Trigonal GaAlAsSb from first principles

The starting structure is that of AlAs (P6_3mc), with 1/2 of the Al replaced by Ga and 1/2 of the As replaced by Sb in one ordered arrangement.

The geometry is from PBEsol (GPAW, 550 eV cutoff) under symmetry constraints. Values from the machine-learned potential PET-MAD-S 1.6, rSCAN (VASP) and revPBE (VASP) follow a separate relaxation.

Computing times, on virtual CPUs of a shared server
Method | k-points | One run
PBEsol (GPAW) | 10×10×5 | 60 s on 2 CPUs
revPBE (VASP) | 10×10×5 | not given
rSCAN (VASP) | 10×10×5 | not given
PET-MAD-S 1.6 | n/a | under 1 s on 1 CPU
One run is the wall time to compute the 4-atom cell from scratch, at fixed geometry with those k-points, plus any analysis of its bands, orbitals and charges, which differs between methods.

The crystal is trigonal (P3m1). Its primitive cell in POSCAR format:
GaAlAsSb
1.0
4.1746 0 0
-2.0873 3.6153 0
0 0 6.8843
Al Ga As Sb
1 1 1 1
Direct
0.6667 0.3333 0.5162
0.3333 0.6667 0.9879
0.6667 0.3333 0.8755
0.3333 0.6667 0.3723

Al has 1 As at 2.47 and 3 Sb at 2.61 Å; Ga has 3 As at 2.53 and 1 Sb at 2.65 Å.

Property | Method and value
Formation energy (eV/atom) | PBEsol gives −0.185, PET-MAD-S 1.6 gives −0.314, rSCAN gives −0.323, revPBE gives −0.243
Volume per atom (Å³) | PBEsol gives 25.98, PET-MAD-S 1.6 gives 26.15, rSCAN gives 26.14, revPBE gives 27.58
Bulk modulus (GPa) | PET-MAD-S 1.6 gives 56
Highest TO phonon at Γ (cm⁻¹) | PBEsol gives 353, PET-MAD-S 1.6 gives 356

It has no band gap in PBEsol.

At 0 K, PBEsol finds no imaginary vibration at the zone centre.